Relaxed structures: LaRu3Pb2

Hydrostatic pressure was applied to LaRu3Pb2. The atoms and the lattice relaxed at each pressure.

LaRu3Pb2 (P6/mmm), at 1.5 GPa, spin-polarized, relaxed in PBEsol (GPAW):
{"group": "P6/mmm", "cell": {"a": 5.777, "c": 4.216}, "sites": [["La", "1a", 0, 0, 0], ["Pb", "2c", "1/3", "2/3", 0], ["Ru", "3g", 0, 0.5, 0.5]]}

LaRu3Pb2 (P6/mmm), at 3 GPa, spin-polarized, relaxed in PBEsol (GPAW):
{"group": "P6/mmm", "cell": {"a": 5.753, "c": 4.208}, "sites": [["La", "1a", 0, 0, 0], ["Pb", "2c", "1/3", "2/3", 0], ["Ru", "3g", 0, 0.5, 0.5]]}

LaRu3Pb2 (P6/mmm), at 6 GPa, spin-polarized, relaxed in PBEsol (GPAW):
{"group": "P6/mmm", "cell": {"a": 5.708, "c": 4.194}, "sites": [["La", "1a", 0, 0, 0], ["Pb", "2c", "1/3", "2/3", 0], ["Ru", "3g", 0, 0.5, 0.5]]}
